MgSn2WO6 (R3)

MgSn2WO6 was derived from MgZn2WO6 (R3) by replacing Zn by Sn.

How was it computed?
PBEsol: plane-wave DFT (our DFT code), gave the structure
HSE06: hybrid DFT (VASP), at the PBEsol geometry
M06-SX: hybrid DFT (VASP), at the PBEsol geometry

Computing times, on virtual CPUs of a shared AMD EPYC server
Method | k-points | One run
PBEsol (our DFT code) | 7×7×7 | 52 s on 1 CPU
r2SCAN (our DFT code) | 7×7×7 | 45 s on 1 CPU
M06-SX (VASP) | 4×4×4 | not given
HSE06 (our DFT code) | 7×7×7 | 72 s on 6 CPUs
HSE06 (VASP) | 4×4×4 | not given
One run is the wall time to compute the 10-atom cell from scratch, at fixed geometry with those k-points, plus any analysis of its bands, orbitals and charges, which differs between methods.

Spin-orbit coupling is left out of the properties listed below, though the crystal holds W. M06-SX is a screened hybrid meta-GGA of the Minnesota family, meant for both molecules and solids.

Where are the atoms?
data_MgSn2WO6
_symmetry_space_group_name_H-M 'R3'
_symmetry_Int_Tables_number 146
_cell_length_a 5.641
_cell_length_b 5.641
_cell_length_c 13.945
_cell_angle_alpha 90
_cell_angle_beta 90
_cell_angle_gamma 120
loop_
_atom_site_label
_atom_site_fract_x
_atom_site_fract_y
_atom_site_fract_z
O1 0.0313 0.5654 0.2597
O2 0.136 0.3345 0.099
Mg1 0 0 0.9931
Sn1 0 0 0.2227
Sn2 0 0 0.7136
W1 0 0 0.4978

What does the calculation predict?
Property | Method and value
Band gap (eV) | PBEsol gives 1.71, HSE06 gives 2.55, M06-SX gives 2.94
Formation energy (eV/atom) | PBEsol gives −1.929
Volume per atom (Å³) | PBEsol gives 12.81
Highest phonon at Γ (cm⁻¹) | PBEsol gives 801

In PBEsol the gap is indirect; the valence edge is mainly O p and Sn s; the conduction edge is mainly W d.

What is known of its stability?
At 0 K, PBEsol finds almost no stiffness against one strain. r2SCAN in our DFT code and the hybrid HSE06 in our DFT code relax the crystal into a higher symmetry, or very nearly so.